Cubic Ac4SeS3Cl4 from first principles

This crystal was derived from AcSCl (F-43m) by replacing 25% of the S by Se in an ordered pattern.

We optimised the atoms and lattice with plane-wave r2SCAN in our DFT code, keeping the symmetry. We then ran the hybrid HSE06 (VASP) and EV93 (VASP) on the result. For comparison we relaxed it with PBEsol (our DFT code).

Computing times, on virtual CPUs of a shared AMD EPYC server
Method | k-points | One run
r2SCAN (our DFT code) | 4×4×4 | 61 s on 1 CPU
PBEsol (our DFT code) | 4×4×4 | 43 s on 1 CPU
EV93 (VASP) | 4×4×4 | not given
LAK (VASP) | 4×4×4 | not given
HSE06 (VASP) | 2×2×2 | not given
One run is the wall time to compute the 12-atom cell from scratch, at fixed geometry with those k-points, plus any analysis of its bands, orbitals and charges, which differs between methods.

Spin-orbit coupling is left out of the properties listed below, though the crystal holds Ac. The formation energy's elemental references include the S8 molecule. EV93 is Engel and Vosko's GGA, whose exchange was fitted to atoms' potentials and not to energies. EV93 typically makes a semiconductor's gap 0.6 eV too narrow.

The crystal is cubic, P-43m (No. 215), with a = 7.103 Å. Its sites are Se 1b (1/2, 1/2, 1/2); S 3d (0, 0, 1/2); Cl 1a (0, 0, 0), 3c (0, 1/2, 1/2); Ac 4e (0.247, 0.247, 0.753). Ac has 4 Cl at 3.04 to 3.09, 3 S at 3.06 and 1 Se at 3.11 Å.

Property | Method and value
Band gap (eV) | r2SCAN gives 3.90, HSE06 gives 4.48, PBEsol gives 3.37, EV93 gives 4.03
Formation energy (eV/atom) | r2SCAN gives −2.664, PBEsol gives −2.340
Volume per atom (Å³) | r2SCAN gives 29.87, PBEsol gives 28.60
Mean static permittivity | r2SCAN gives 12.1, PBEsol gives 12.4
Bulk modulus (GPa) | PBEsol gives 59
Harmonic-mean electron mass (m_e) | r2SCAN gives 0.674, PBEsol gives 0.630, EV93 gives 0.772
Mean electronic permittivity | r2SCAN gives 4.38, PBEsol gives 4.95, EV93 gives 4.39
Shear modulus (GPa) | PBEsol gives 22

In r2SCAN the gap is nearly direct in this ordered cell; the valence edge is mainly Se p; the conduction edge is mainly Ac d.

At 0 K, r2SCAN finds no imaginary vibration at the zone centre.